Crystal record: SnGe8C (R3m)

The starting structure is that of Ge (Fd-3m), with 1/10 of the Ge replaced by Sn and 1/10 of the Ge replaced by C in one ordered arrangement.

How was it computed?
r2SCAN: meta-GGA DFT (our DFT code), gave the structure
PBEsol: plane-wave DFT (our DFT code), relaxed for itself
PET-MAD-S 1.6: machine-learned potential, relaxed for itself

Computing times, on virtual CPUs of a shared AMD EPYC server
Method | k-points | One run
r2SCAN (our DFT code) | 9×9×9 | 78 s on 4 CPUs
r2SCAN (VASP) | 9×9×9 | not given
PBEsol (our DFT code) | 9×9×9 | 2 min on 1 CPU
r2SCAN+rVV10 (our DFT code) | 9×9×9 | 3.6 min on 4 CPUs
HSE06 (our DFT code) | 9×9×9 | 3.9 min on 16 CPUs
PET-MAD-S 1.6 | n/a | under 1 s on 1 CPU
One run is the wall time to compute the 10-atom cell from scratch, at fixed geometry with those k-points, plus any analysis of its bands, orbitals and charges, which differs between methods.

The formation energy's elemental references include diamond-cubic C. The hardness isn't simulated, but is estimated as 0.151 times the shear modulus, by Teter's empirical rule. In tests on known covalent crystals, that was typically within 20% of the measured hardness, and at times 50% off. It leaves out the hardening of real samples by alloying, dopants and other defects.

What does the calculation predict?
Property | Method and value
Formation energy (eV/atom) | r2SCAN gives 0.327, PBEsol gives 0.321, PET-MAD-S 1.6 gives 0.321
Volume per atom (Å³) | r2SCAN gives 21.83, PBEsol gives 21.72, PET-MAD-S 1.6 gives 21.82
Bulk modulus (GPa) | PBEsol gives 70, PET-MAD-S 1.6 gives 67
Vickers hardness estimate (GPa) | PBEsol gives 6.0, PET-MAD-S 1.6 gives 5.8

It has no band gap in r2SCAN. It has none in HSE06 either.

What is known of its stability?
At 0 K, PBEsol finds no imaginary vibration at the zone centre. In r2SCAN it is unstable against its elements.

Where are the atoms?
The crystal is trigonal, R3m (No. 160, hexagonal axes), with a = 3.945 Å, c = 48.598 Å. Its sites are C 3a (0, 0, 0.9976); Ge 3a (0, 0, 0.3420), 3a (0, 0, 0.3927), 3a (0, 0, 0.7434), 3a (0, 0, 0.1544), 3a (0, 0, 0.2044), 3a (0, 0, 0.5554), 3a (0, 0, 0.6056), 3a (0, 0, 0.9566); Sn 3a (0, 0, 0.7977).